Relaxed structures: Ga2AlNP2

In Ga2AlNP2, every P atom was replaced by As or Sb. Each began in the structure of Ga2AlNP2, and the atoms and the lattice relaxed within its symmetry.

Ga2AlNP2 (Imm2), relaxed in PW91 (VASP):
{"group": "Imm2", "cell": {"a": 3.641, "b": 3.703, "c": 15.234}, "sites": [["Al", "2b", 0, 0.5, 0.0222], ["Ga", "2b", 0, 0.5, 0.3345], ["Ga", "2b", 0, 0.5, 0.6461], ["N", "2a", 0, 0, 0.578], ["P", "2a", 0, 0, 0.2408], ["P", "2a", 0, 0, 0.9284]]}

Ga2AlNP2 (Imm2), relaxed in r2SCAN+rVV10 (VASP):
{"group": "Imm2", "cell": {"a": 3.608, "b": 3.664, "c": 15.035}, "sites": [["Al", "2b", 0, 0.5, 0.0227], ["Ga", "2b", 0, 0.5, 0.3343], ["Ga", "2b", 0, 0.5, 0.6459], ["N", "2a", 0, 0, 0.5785], ["P", "2a", 0, 0, 0.2405], ["P", "2a", 0, 0, 0.9281]]}

Ga2AlNP2 (Imm2), relaxed in PBE (CP2K):
{"group": "Imm2", "cell": {"a": 3.644, "b": 3.713, "c": 15.255}, "sites": [["Al", "2a", 0, 0, 0.022], ["Ga", "2a", 0, 0, 0.3345], ["Ga", "2a", 0, 0, 0.646], ["N", "2b", 0, 0.5, 0.5778], ["P", "2b", 0, 0.5, 0.2409], ["P", "2b", 0, 0.5, 0.9287]]}

Ga2AlNAs2 (Imm2), relaxed in PW91 (VASP):
{"group": "Imm2", "cell": {"a": 3.736, "b": 3.828, "c": 15.685}, "sites": [["Al", "2a", 0, 0, 0.0265], ["As", "2b", 0, 0.5, 0.2392], ["As", "2b", 0, 0.5, 0.9311], ["Ga", "2a", 0, 0, 0.3345], ["Ga", "2a", 0, 0, 0.6414], ["N", "2b", 0, 0.5, 0.5773]]}

Ga2AlNAs2 (Imm2), relaxed in r2SCAN+rVV10 (VASP):
{"group": "Imm2", "cell": {"a": 3.696, "b": 3.769, "c": 15.44}, "sites": [["Al", "2a", 0, 0, 0.0266], ["As", "2b", 0, 0.5, 0.2389], ["As", "2b", 0, 0.5, 0.9303], ["Ga", "2a", 0, 0, 0.3343], ["Ga", "2a", 0, 0, 0.6418], ["N", "2b", 0, 0.5, 0.578]]}

Ga2AlNAs2 (Imm2), relaxed in PBE (CP2K):
{"group": "Imm2", "cell": {"a": 3.743, "b": 3.838, "c": 15.71}, "sites": [["Al", "2b", 0, 0.5, 0.0263], ["As", "2a", 0, 0, 0.2393], ["As", "2a", 0, 0, 0.9313], ["Ga", "2b", 0, 0.5, 0.3347], ["Ga", "2b", 0, 0.5, 0.6413], ["N", "2a", 0, 0, 0.5771]]}
